Relaxed structures: SiC

In SiC, one Si atom in 15 (site 5 of 5) was replaced by Al or Ga. All runs used one cell of 30 atoms, in which the atoms and the lattice relaxed.

SiC (Cm), relaxed in r2SCAN (VASP):
{"group": "Cm", "cell": {"a": 10.529, "b": 3.014, "c": 7.788, "beta": 119.38}, "sites": [["C", "2a", 0.006, 0, 0.7408], ["C", "2a", 0.1175, 0.5, 0.4403], ["C", "2a", 0.1661, 0, 0.7636], ["C", "2a", 0.1872, 0, 0.5749], ["C", "2a", 0.3131, 0.5, 0.1828], ["Si", "2a", 0.1458, 0.5, 0.2146], ["Si", "2a", 0.2673, 0.5, 0.9169], ["Si", "2a", 0.3883, 0, 0.6115], ["Si", "2a", 0.4095, 0, 0.3287], ["Si", "2a", 0.4991, 0.5, 0.9759]]}

Al substituting for Si (site 5 of 5) in SiC (Cm), 1 in 15, relaxed in r2SCAN (VASP):
30
Lattice="-5.2481 -4.5637 -0.0336 -5.2481 4.5637 -0.0336 3.774 0 -6.8134" pbc="T T T"
C -4.115 -1.529 -5.602
C -4.115 1.529 -5.602
C 1.074 0 -5.453
Si -0.749 -3.065 -5.416
Si -0.776 0 -5.389
Si -0.749 3.065 -5.416
Si -3.666 -3.042 -4.584
Si -3.661 0 -4.614
Si -3.666 3.042 -4.584
C -1.875 -3.06 -3.864
C -1.902 0 -3.851
C -1.875 3.06 -3.864
C -6.898 0 -2.962
C -1.681 -1.54 -2.921
C -1.681 1.54 -2.921
Si -4.955 -3.033 -2.664
Si -4.937 0 -2.671
Si -4.955 3.033 -2.664
C -4.214 -1.524 -1.794
C -9.428 0 -1.844
C -4.214 1.524 -1.794
C -2.621 -1.573 -1.672
C -7.831 0 -1.674
C -2.621 1.573 -1.672
Si -7.386 -1.531 -0.634
Al -2.205 0 -0.558
Si -7.386 1.531 -0.634
Si -5.164 -1.528 -0.19
Si 0.09 0 -0.181
Si -5.164 1.528 -0.19

Al substituting for Si (site 5 of 5) in SiC (Cm), 1 in 15, relaxed in PBE (VASP):
30
Lattice="-5.2708 -4.5677 -0.0353 -5.2708 4.5677 -0.0353 3.7883 0 -6.8434" pbc="T T T"
C -4.127 -1.53 -5.636
C -4.127 1.53 -5.636
C 1.083 0 -5.48
Si -0.747 -3.07 -5.426
Si -0.777 0 -5.4
Si -0.747 3.07 -5.426
Si -3.68 -3.042 -4.607
Si -3.675 0 -4.639
Si -3.68 3.042 -4.607
C -1.886 -3.063 -3.868
C -1.914 0 -3.854
C -1.886 3.063 -3.868
C -6.94 0 -2.978
C -1.701 -1.539 -2.936
C -1.701 1.539 -2.936
Si -4.989 -3.036 -2.678
Si -4.969 0 -2.686
Si -4.989 3.036 -2.678
C -9.457 0 -1.858
C -4.223 -1.525 -1.806
C -4.223 1.525 -1.806
C -2.639 -1.574 -1.692
C -7.869 0 -1.695
C -2.639 1.574 -1.692
Si -7.417 -1.533 -0.645
Al -2.216 0 -0.564
Si -7.417 1.533 -0.645
Si -5.183 -1.531 -0.193
Si 0.094 0 -0.184
Si -5.183 1.531 -0.193

Ga substituting for Si (site 5 of 5) in SiC (Cm), 1 in 15, relaxed in r2SCAN (VASP):
30
Lattice="-5.2433 -4.567 -0.0366 -5.2433 4.567 -0.0366 3.7666 0 -6.8166" pbc="T T T"
C -4.118 -1.532 -5.609
C -4.118 1.532 -5.609
Si -0.756 -3.056 -5.422
Si -0.778 0 -5.393
C 1.069 0 -5.442
Si -0.756 3.056 -5.422
Si -3.667 -3.043 -4.586
Si -3.665 0 -4.623
Si -3.667 3.043 -4.586
C -1.878 -3.055 -3.866
C -1.906 0 -3.857
C -1.878 3.055 -3.866
C -6.895 0 -2.965
C -1.684 -1.545 -2.928
C -1.684 1.545 -2.928
Si -4.956 -3.036 -2.669
Si -4.933 0 -2.677
Si -4.956 3.036 -2.669
C -4.211 -1.526 -1.803
C -9.428 0 -1.847
C -4.211 1.526 -1.803
C -2.624 -1.581 -1.679
C -7.831 0 -1.678
C -2.624 1.581 -1.679
Si -7.381 -1.531 -0.638
Ga -2.144 0 -0.561
Si -7.381 1.531 -0.638
Si -5.158 -1.52 -0.199
Si -10.386 0 -0.242
Si -5.158 1.52 -0.199

Ga substituting for Si (site 5 of 5) in SiC (Cm), 1 in 15, relaxed in PBE (VASP):
30
Lattice="-5.2671 -4.572 -0.0382 -5.2671 4.572 -0.0382 3.782 0 -6.8465" pbc="T T T"
C -4.13 -1.534 -5.642
C -4.13 1.534 -5.642
C 1.078 0 -5.47
Si -0.754 -3.06 -5.432
Si -0.78 0 -5.404
Si -0.754 3.06 -5.432
Si -3.682 -3.044 -4.609
Si -3.68 0 -4.648
Si -3.682 3.044 -4.609
C -1.89 -3.059 -3.87
C -1.918 0 -3.861
C -1.89 3.059 -3.87
C -6.939 0 -2.981
C -1.704 -1.546 -2.944
C -1.704 1.546 -2.944
Si -4.99 -3.039 -2.682
Si -4.967 0 -2.691
Si -4.99 3.039 -2.682
C -9.46 0 -1.862
C -4.221 -1.528 -1.814
C -4.221 1.528 -1.814
C -2.642 -1.582 -1.698
C -7.87 0 -1.7
C -2.642 1.582 -1.698
Si -7.414 -1.533 -0.649
Ga -2.156 0 -0.566
Si -7.414 1.533 -0.649
Si -5.178 -1.523 -0.202
Si -10.427 0 -0.247
Si -5.178 1.523 -0.202
